Relaxed structures: Pb2STe

The crystal structure of Pb2STe was changed from P4/mmm to R-3m or C2/m. The composition was held, and the atoms and the lattice relaxed within each structure's symmetry.

Pb2STe (P4/mmm), relaxed in r2SCAN (VASP):
{"group": "P4/mmm", "cell": {"a": 4.449, "c": 6.29}, "sites": [["Pb", "1a", 0, 0, 0], ["Pb", "1d", 0.5, 0.5, 0.5], ["S", "1b", 0, 0, 0.5], ["Te", "1c", 0.5, 0.5, 0]]}

Pb2STe (P4/mmm), relaxed in LDA (VASP):
{"group": "P4/mmm", "cell": {"a": 4.356, "c": 6.159}, "sites": [["Pb", "1a", 0, 0, 0], ["Pb", "1d", 0.5, 0.5, 0.5], ["S", "1b", 0, 0, 0.5], ["Te", "1c", 0.5, 0.5, 0]]}

Pb2STe (R-3m), relaxed in r2SCAN (VASP):
{"group": "R-3m", "cell": {"a": 4.423, "c": 21.621}, "sites": [["Pb", "6c", 0, 0, 0.2585], ["S", "3a", 0, 0, 0], ["Te", "3b", 0, 0, 0.5]]}

Pb2STe (C2/m), relaxed in r2SCAN (VASP):
{"group": "C2/m", "cell": {"a": 14.751, "b": 4.415, "c": 7.602, "beta": 99.47}, "sites": [["Pb", "2a", 0, 0, 0], ["Pb", "2d", 0, 0.5, 0.5], ["Pb", "4i", 0.2375, 0, 0.7782], ["S", "4i", 0.1151, 0.5, 0.8708], ["Te", "4i", 0.1351, 0, 0.3759]]}

Pb2STe (C2/m), relaxed in PBEsol (GPAW):
{"group": "C2/m", "cell": {"a": 14.522, "b": 4.35, "c": 7.478, "beta": 99.52}, "sites": [["Pb", "2a", 0, 0, 0], ["Pb", "2d", 0, 0.5, 0.5], ["Pb", "4i", 0.2386, 0, 0.782], ["S", "4i", 0.1143, 0.5, 0.8709], ["Te", "4i", 0.1364, 0, 0.3771]]}

Pb2STe (C2/m), relaxed in LDA (VASP):
{"group": "C2/m", "cell": {"a": 14.435, "b": 4.325, "c": 7.424, "beta": 99.49}, "sites": [["Pb", "2a", 0, 0, 0], ["Pb", "2d", 0, 0.5, 0.5], ["Pb", "4i", 0.2388, 0, 0.784], ["S", "4i", 0.114, 0.5, 0.8712], ["Te", "4i", 0.1367, 0, 0.3772]]}
